Relaxed structures: Ti2GeSi3

Films of Ti2GeSi3 with (100) faces were cut to different thicknesses. Each has the bulk's composition, and bare surfaces. Indices refer to the conventional cell of the ordered crystal (C2). The in-plane lattice was held at the bulk's, and all atoms relaxed.

Ti2GeSi3 (C2), relaxed in PBEsol (GPAW):
{"group": "C2", "cell": {"a": 4.822, "b": 8.279, "c": 4.916, "beta": 119.31}, "sites": [["Ge", "2a", 0, 0.1659, 0], ["Si", "2a", 0, 0.8368, 0], ["Si", "2b", 0, 0.5831, 0.5], ["Si", "2b", 0, 0.9129, 0.5], ["Ti", "2a", 0, 0.5002, 0], ["Ti", "2b", 0, 0.2511, 0.5]]}

The (100) surface of Ti2GeSi3 (C2), 4.2 Å film, relaxed in PBEsol (GPAW):
12
Lattice="8.2786 0 0 0 4.9162 0 0 0 15.1002" pbc="T T F"
Si 4.409 4.042 6.323
Ge 2.619 1.046 6.35
Si 5.907 2.156 6.396
Si 7.813 3.69 6.489
Ti 0.049 1.193 6.723
Ti 1.969 3.46 7.095
Ti 6.109 0.079 8.005
Ti 4.188 2.346 8.377
Si 3.674 4.766 8.611
Si 1.767 1.384 8.704
Ge 6.759 2.493 8.75
Si 0.269 4.414 8.778

The (100) surface of Ti2GeSi3 (C2), 6.3 Å film, relaxed in PBEsol (GPAW):
18
Lattice="8.2786 0 0 0 4.9162 0 0 0 17.2005" pbc="T T F"
Ge 2.742 1.2 6.381
Ti 0.041 1.191 6.542
Ti 2.018 3.641 6.548
Si 7.666 3.686 6.491
Si 5.654 1.452 6.552
Si 4.675 3.939 6.615
Si 1.364 2.36 8.6
Ti 4.114 2.36 8.6
Ge 6.96 2.36 8.6
Si 0.728 4.818 8.6
Si 3.329 4.818 8.6
Ti 6.21 4.818 8.6
Si 4.675 0.78 10.585
Si 5.654 3.268 10.649
Si 7.666 1.034 10.709
Ti 2.018 1.079 10.653
Ti 0.041 3.528 10.658
Ge 2.742 3.519 10.819

The (100) surface of Ti2GeSi3 (C2), 8.4 Å film, relaxed in PBEsol (GPAW):
24
Lattice="8.2786 0 0 0 4.9162 0 0 0 19.3007" pbc="T T F"
Ge 2.649 1.194 6.414
Si 5.726 1.53 6.491
Si 7.735 3.649 6.544
Si 4.628 3.994 6.513
Ti 0.026 1.16 6.595
Ti 2.027 3.63 6.608
Ti 4.148 2.375 8.488
Ti 6.187 4.837 8.499
Si 1.35 2.272 8.645
Ge 6.95 2.387 8.629
Si 3.375 4.854 8.577
Si 0.731 4.747 8.662
Si 4.87 1.152 10.638
Si 7.514 1.045 10.724
Ge 2.811 3.512 10.672
Si 5.489 3.627 10.655
Ti 2.048 1.062 10.801
Ti 0.009 3.524 10.813
Ti 6.166 2.269 12.693
Ti 4.166 4.74 12.706
Si 0.489 1.905 12.788
Si 3.596 2.25 12.757
Si 1.587 4.369 12.81
Ge 6.788 4.706 12.886
